HgB2ZrO6 (R-3)

HgB2ZrO6 was built from CdB2ZrO6 (R-3; itself made from InBO3 by substitution) by replacing Cd by Hg.

We optimised the atoms and lattice with plane-wave PBE in VASP, keeping the symmetry. We then ran the hybrid HSE06@PBE (GPAW) on the result. For comparison we relaxed it with the machine-learned potential MACE-MPA-0.

Computing times, on virtual CPUs of a shared server
Method | k-points | One run
PBE (VASP) | 7×7×7 | not given
revTPSS (VASP) | 7×7×7 | not given
HSE06@PBE (GPAW) | 4×4×4 | 7.4 min on 4 CPUs
MACE-MPA-0 | n/a | under 1 s on 1 CPU
One run is the wall time to compute the 10-atom cell from scratch, at fixed geometry with those k-points, plus any analysis of its bands, orbitals and charges, which differs between methods.

Spin-orbit coupling is left out of the properties listed below, though the crystal holds Hg.

data_HgB2ZrO6
_symmetry_space_group_name_H-M 'R-3'
_symmetry_Int_Tables_number 148
_cell_length_a 5.019
_cell_length_b 5.019
_cell_length_c 16.155
_cell_angle_alpha 90
_cell_angle_beta 90
_cell_angle_gamma 120
loop_
_atom_site_label
_atom_site_fract_x
_atom_site_fract_y
_atom_site_fract_z
B1 0 0 0.244
O1 0.0391 0.2936 0.2434
Zr1 0 0 0.5
Hg1 0 0 0

Zr has 6 O at 2.11 Å; Hg has 6 O at 2.45 Å; B has 3 O at 1.39 Å.

Band gap (eV): PBE gives 2.29, HSE06@PBE gives 3.88
Formation energy (eV/atom): PBE gives −2.285, MACE-MPA-0 gives −2.417
Volume per atom (Å³): PBE gives 11.75, MACE-MPA-0 gives 11.86
Bulk modulus (GPa): MACE-MPA-0 gives 111
Harmonic-mean electron mass (m_e): PBE gives 0.841
Harmonic-mean hole mass (m_e): PBE gives 1.10

In PBE the gap is indirect; the valence edge is mainly O p; the conduction edge is mainly Hg s and O p.

At 0 K, MACE-MPA-0 finds no imaginary vibration in a supercell of 80 atoms.